TaV3WRu (Imm2)

TaV3WRu was derived from Ta4WRu (P4/mmm) by replacing 75% of the Ta by V in an ordered pattern.

The geometry is from r2SCAN (500 eV cutoff) under symmetry constraints. Values from PBEsol and the machine-learned potential PET-OMat-S follow a separate relaxation.

Computing times, on virtual CPUs of a shared AMD EPYC server
Method | k-points | One run
r2SCAN | 7×7×7 | 2.3 min on 1 CPU
PBEsol | 7×7×7 | 95 s on 1 CPU
r2SCAN+SOC | 7×7×7 | 3.5 min on 2 CPUs
PET-OMat-S | n/a | under 1 s on 1 CPU
One run is the wall time to compute the 12-atom cell from scratch, at fixed geometry with those k-points, plus any analysis of its bands, orbitals and charges, which differs between methods.

The density of states is a broadened average over interpolated bands, and can be 20% or more from the value at the Fermi level itself.

data_TaV3WRu
_symmetry_space_group_name_H-M 'Imm2'
_symmetry_Int_Tables_number 44
_cell_length_a 4.318
_cell_length_b 4.324
_cell_length_c 18.59
_cell_angle_alpha 90
_cell_angle_beta 90
_cell_angle_gamma 90
loop_
_atom_site_label
_atom_site_fract_x
_atom_site_fract_y
_atom_site_fract_z
Ru1 0 0.5 0.2483
Ru2 0.5 0 0.2489
V1 0 0 0.1695
V2 0 0 0.6682
V3 0 0 0.3344
Ta1 0 0 0.8317
V4 0 0.5 0.0844
Ta2 0.5 0 0.0855
V5 0 0.5 0.4166
V6 0.5 0 0.4167
W1 0 0 0.9977
W2 0 0 0.4981

Formation energy (eV/atom): r2SCAN gives −0.213, PBEsol gives −0.183, PET-OMat-S gives −0.177
Volume per atom (Å³): r2SCAN gives 14.46, PBEsol gives 14.20, PET-OMat-S gives 14.72
Bulk modulus (GPa): PBEsol gives 246, PET-OMat-S gives 218
Density of states within 0.4 eV of E_F (states/eV per atom): r2SCAN gives 0.66, PBEsol gives 0.69
Shear modulus (GPa): PBEsol gives 96, PET-OMat-S gives 82

It has no band gap in r2SCAN.

At 0 K, r2SCAN finds no imaginary vibration at the zone centre. Its r2SCAN energy of mixing from Ta4WRu and V4WRu in the P4/mmm structure is +37 meV/atom.